Crystal record: BaSn2O3 (Pca21)

The starting structure is a calculated one from the Open Quantum Materials Database.

How was it computed?
We optimised the atoms and lattice with plane-wave r2SCAN in our DFT code, keeping the symmetry. For comparison we relaxed it with PBEsol (our DFT code) and the machine-learned potential SevenNet-0.

Computing times, on virtual CPUs of a shared AMD EPYC server
Method | k-points | One run
r2SCAN (our DFT code) | 4×3×2 | 72 s on 2 CPUs
r2SCAN (VASP) | 4×3×2 | not given
PBEsol (our DFT code) | 4×3×2 | 71 s on 1 CPU
rMS-RPBEl (VASP) | 4×3×2 | not given
SCAN (VASP) | 4×3×2 | not given
r2SCAN0 (our DFT code) | 2×2×1 | 62 s on 2 CPUs
HSE06 (our DFT code) | 3×2×2 | 1.8 min on 2 CPUs
r2SCAN0 (VASP) | 2×2×1 | not given
HSE06 (VASP) | 3×2×2 | not given
SevenNet-0 | n/a | under 1 s on 1 CPU
One run is the wall time to compute the 24-atom cell from scratch, at fixed geometry with those k-points, plus any analysis of its bands, orbitals and charges, which differs between methods. Semilocal runs correct the energies, forces and stresses of HSE06 (our DFT code) and HSE06 (VASP) for a coarse k-mesh, and a single run's time leaves them out.

Where are the atoms?
data_BaSn2O3
_symmetry_space_group_name_H-M 'Pca21'
_symmetry_Int_Tables_number 29
_cell_length_a 9.653
_cell_length_b 8.748
_cell_length_c 5.798
_cell_angle_alpha 90
_cell_angle_beta 90
_cell_angle_gamma 90
loop_
_atom_site_label
_atom_site_fract_x
_atom_site_fract_y
_atom_site_fract_z
O1 0.0027 0.1864 0.4792
O2 0.7974 0.1096 0.1036
O3 0.2408 0.2975 0.2028
Sn1 0.1246 0.3961 0.4658
Sn2 0.3083 0.7362 0.3831
Ba1 0.412 0.1139 0.441

Ba has 7 O at 2.66 to 2.98 Å; Sn has 3 O at 2.07 to 2.18 Å.

What is known of its stability?
At 0 K, PBEsol finds no imaginary vibration at the zone centre, though SevenNet-0 finds it unstable against strain.

What does the calculation predict?
Property | Method and value
Formation energy (eV/atom) | r2SCAN gives −1.937, PBEsol gives −1.847, SevenNet-0 gives −1.856
Bulk modulus (GPa) | PBEsol gives 29
Shear modulus (GPa) | PBEsol gives 19